Relaxed structures: In6PAs2Sb3

In In6PAs2Sb3, one As atom in 6 (site 2 of 2) was replaced by Si, Ge or Te. All runs used one cell of 36 atoms, in which the atoms and the lattice relaxed.

In6PAs2Sb3 (P3m1), relaxed in optB88-vdW (CP2K):
{"group": "P3m1", "cell": {"a": 4.527, "c": 22.235}, "sites": [["As", "1a", 0, 0, 0.1268], ["As", "1c", "2/3", "1/3", 0.2856], ["In", "1a", 0, 0, 0.006], ["In", "1a", 0, 0, 0.5014], ["In", "1b", "1/3", "2/3", 0.3225], ["In", "1b", "1/3", "2/3", 0.8282], ["In", "1c", "2/3", "1/3", 0.1641], ["In", "1c", "2/3", "1/3", 0.6792], ["P", "1c", "2/3", "1/3", 0.7957], ["Sb", "1a", 0, 0, 0.6301], ["Sb", "1b", "1/3", "2/3", 0.4526], ["Sb", "1b", "1/3", "2/3", 0.9578]]}

Si substituting for As (site 2 of 2) in In6PAs2Sb3 (P3m1), 1 in 6, relaxed in r2SCAN (our DFT code):
{"group": "P31m", "cell": {"a": 7.69, "c": 21.928}, "sites": [["As", "2b", "1/3", "2/3", 0.7128], ["As", "3c", 0, 0.3331, 0.8722], ["In", "1a", 0, 0, 0.3213], ["In", "1a", 0, 0, 0.8313], ["In", "2b", "1/3", "2/3", 0.3217], ["In", "2b", "1/3", "2/3", 0.8335], ["In", "3c", 0, 0.3312, 0.4995], ["In", "3c", 0, 0.3341, 0.9913], ["In", "3c", 0, 0.6666, 0.172], ["In", "3c", 0, 0.6752, 0.6805], ["P", "1a", 0, 0, 0.2045], ["P", "2b", "1/3", "2/3", 0.2048], ["Sb", "3c", 0, 0.3329, 0.3709], ["Sb", "3c", 0, 0.6643, 0.5491], ["Sb", "3c", 0, 0.6672, 0.0424], ["Si", "1a", 0, 0, 0.7138]]}

Si substituting for As (site 2 of 2) in In6PAs2Sb3 (P3m1), 1 in 6, relaxed in PBEsol (our DFT code):
{"group": "P31m", "cell": {"a": 7.653, "c": 21.814}, "sites": [["As", "2b", "1/3", "2/3", 0.2876], ["As", "3c", 0, 0.6672, 0.128], ["In", "1a", 0, 0, 0.1686], ["In", "1a", 0, 0, 0.6789], ["In", "2b", "1/3", "2/3", 0.1665], ["In", "2b", "1/3", "2/3", 0.6785], ["In", "3c", 0, 0.325, 0.3196], ["In", "3c", 0, 0.3334, 0.8276], ["In", "3c", 0, 0.6659, 0.0086], ["In", "3c", 0, 0.6691, 0.5006], ["P", "1a", 0, 0, 0.7956], ["P", "2b", "1/3", "2/3", 0.7954], ["Sb", "3c", 0, 0.3328, 0.9574], ["Sb", "3c", 0, 0.3359, 0.4507], ["Sb", "3c", 0, 0.667, 0.6291], ["Si", "1a", 0, 0, 0.2865]]}

Si substituting for As (site 2 of 2) in In6PAs2Sb3 (P3m1), 1 in 6, relaxed in optB88-vdW (CP2K):
{"group": "P31m", "cell": {"a": 7.813, "c": 22.317}, "sites": [["As", "2b", "1/3", "2/3", 0.7128], ["As", "3c", 0, 0.3329, 0.8722], ["In", "1a", 0, 0, 0.3208], ["In", "1a", 0, 0, 0.8313], ["In", "2b", "1/3", "2/3", 0.3213], ["In", "2b", "1/3", "2/3", 0.8336], ["In", "3c", 0, 0.3305, 0.4992], ["In", "3c", 0, 0.3344, 0.9914], ["In", "3c", 0, 0.6665, 0.1722], ["In", "3c", 0, 0.676, 0.6807], ["P", "1a", 0, 0, 0.2046], ["P", "2b", "1/3", "2/3", 0.2049], ["Sb", "3c", 0, 0.3329, 0.3706], ["Sb", "3c", 0, 0.664, 0.5493], ["Sb", "3c", 0, 0.6675, 0.0426], ["Si", "1a", 0, 0, 0.7141]]}

Ge substituting for As (site 2 of 2) in In6PAs2Sb3 (P3m1), 1 in 6, relaxed in r2SCAN (our DFT code):
{"group": "P31m", "cell": {"a": 7.701, "c": 21.936}, "sites": [["As", "2b", "1/3", "2/3", 0.2868], ["As", "3c", 0, 0.6665, 0.1274], ["Ge", "1a", 0, 0, 0.2868], ["In", "1a", 0, 0, 0.1677], ["In", "1a", 0, 0, 0.6789], ["In", "2b", "1/3", "2/3", 0.166], ["In", "2b", "1/3", "2/3", 0.6784], ["In", "3c", 0, 0.3285, 0.3202], ["In", "3c", 0, 0.3334, 0.8279], ["In", "3c", 0, 0.6655, 0.0082], ["In", "3c", 0, 0.6689, 0.5008], ["P", "1a", 0, 0, 0.7955], ["P", "2b", "1/3", "2/3", 0.7952], ["Sb", "3c", 0, 0.3325, 0.9575], ["Sb", "3c", 0, 0.3359, 0.4514], ["Sb", "3c", 0, 0.6672, 0.6294]]}

Ge substituting for As (site 2 of 2) in In6PAs2Sb3 (P3m1), 1 in 6, relaxed in PBEsol (our DFT code):
{"group": "P31m", "cell": {"a": 7.661, "c": 21.832}, "sites": [["As", "2b", "1/3", "2/3", 0.2871], ["As", "3c", 0, 0.6667, 0.1275], ["Ge", "1a", 0, 0, 0.2869], ["In", "1a", 0, 0, 0.1676], ["In", "1a", 0, 0, 0.679], ["In", "2b", "1/3", "2/3", 0.166], ["In", "2b", "1/3", "2/3", 0.6785], ["In", "3c", 0, 0.3289, 0.3202], ["In", "3c", 0, 0.3334, 0.8276], ["In", "3c", 0, 0.6655, 0.0081], ["In", "3c", 0, 0.6692, 0.5009], ["P", "1a", 0, 0, 0.7956], ["P", "2b", "1/3", "2/3", 0.7953], ["Sb", "3c", 0, 0.3324, 0.9572], ["Sb", "3c", 0, 0.3361, 0.4513], ["Sb", "3c", 0, 0.6672, 0.6294]]}

Ge substituting for As (site 2 of 2) in In6PAs2Sb3 (P3m1), 1 in 6, relaxed in optB88-vdW (CP2K):
{"group": "P31m", "cell": {"a": 7.826, "c": 22.339}, "sites": [["As", "2b", "1/3", "2/3", 0.2866], ["As", "3c", 0, 0.6664, 0.1271], ["Ge", "1a", 0, 0, 0.2863], ["In", "1a", 0, 0, 0.1671], ["In", "1a", 0, 0, 0.6796], ["In", "2b", "1/3", "2/3", 0.1657], ["In", "2b", "1/3", "2/3", 0.6789], ["In", "3c", 0, 0.3291, 0.3202], ["In", "3c", 0, 0.3335, 0.8278], ["In", "3c", 0, 0.665, 0.0078], ["In", "3c", 0, 0.6698, 0.5013], ["P", "1a", 0, 0, 0.7957], ["P", "2b", "1/3", "2/3", 0.7952], ["Sb", "3c", 0, 0.332, 0.9572], ["Sb", "3c", 0, 0.3365, 0.4515], ["Sb", "3c", 0, 0.6674, 0.6299]]}

Te substituting for As (site 2 of 2) in In6PAs2Sb3 (P3m1), 1 in 6, relaxed in r2SCAN (our DFT code):
{"group": "P31m", "cell": {"a": 7.787, "c": 21.902}, "sites": [["As", "2b", "1/3", "2/3", 0.7162], ["As", "3c", 0, 0.3352, 0.8746], ["In", "1a", 0, 0, 0.3207], ["In", "1a", 0, 0, 0.847], ["In", "2b", "1/3", "2/3", 0.3207], ["In", "2b", "1/3", "2/3", 0.8391], ["In", "3c", 0, 0.3346, 0.9962], ["In", "3c", 0, 0.335, 0.4966], ["In", "3c", 0, 0.6389, 0.6726], ["In", "3c", 0, 0.6668, 0.1729], ["P", "1a", 0, 0, 0.2041], ["P", "2b", "1/3", "2/3", 0.204], ["Sb", "3c", 0, 0.333, 0.3682], ["Sb", "3c", 0, 0.6675, 0.5443], ["Sb", "3c", 0, 0.6676, 0.0428], ["Te", "1a", 0, 0, 0.7135]]}

Te substituting for As (site 2 of 2) in In6PAs2Sb3 (P3m1), 1 in 6, relaxed in PBEsol (our DFT code):
{"group": "P31m", "cell": {"a": 7.744, "c": 21.789}, "sites": [["As", "2b", "1/3", "2/3", 0.2837], ["As", "3c", 0, 0.6646, 0.1254], ["In", "1a", 0, 0, 0.1533], ["In", "1a", 0, 0, 0.6795], ["In", "2b", "1/3", "2/3", 0.1608], ["In", "2b", "1/3", "2/3", 0.6794], ["In", "3c", 0, 0.3333, 0.8268], ["In", "3c", 0, 0.3605, 0.3274], ["In", "3c", 0, 0.6646, 0.5035], ["In", "3c", 0, 0.6655, 0.0037], ["P", "1a", 0, 0, 0.7962], ["P", "2b", "1/3", "2/3", 0.7963], ["Sb", "3c", 0, 0.3321, 0.4558], ["Sb", "3c", 0, 0.3325, 0.9569], ["Sb", "3c", 0, 0.667, 0.6319], ["Te", "1a", 0, 0, 0.2867]]}

Te substituting for As (site 2 of 2) in In6PAs2Sb3 (P3m1), 1 in 6, relaxed in optB88-vdW (CP2K):
{"group": "P31m", "cell": {"a": 7.911, "c": 22.252}, "sites": [["As", "2b", "1/3", "2/3", 0.7164], ["As", "3c", 0, 0.3353, 0.8751], ["In", "1a", 0, 0, 0.3204], ["In", "1a", 0, 0, 0.847], ["In", "2b", "1/3", "2/3", 0.3204], ["In", "2b", "1/3", "2/3", 0.8394], ["In", "3c", 0, 0.3344, 0.9968], ["In", "3c", 0, 0.3359, 0.4962], ["In", "3c", 0, 0.6393, 0.6723], ["In", "3c", 0, 0.6668, 0.1731], ["P", "1a", 0, 0, 0.204], ["P", "2b", "1/3", "2/3", 0.2038], ["Sb", "3c", 0, 0.3331, 0.3677], ["Sb", "3c", 0, 0.6675, 0.0432], ["Sb", "3c", 0, 0.6682, 0.5438], ["Te", "1a", 0, 0, 0.7134]]}
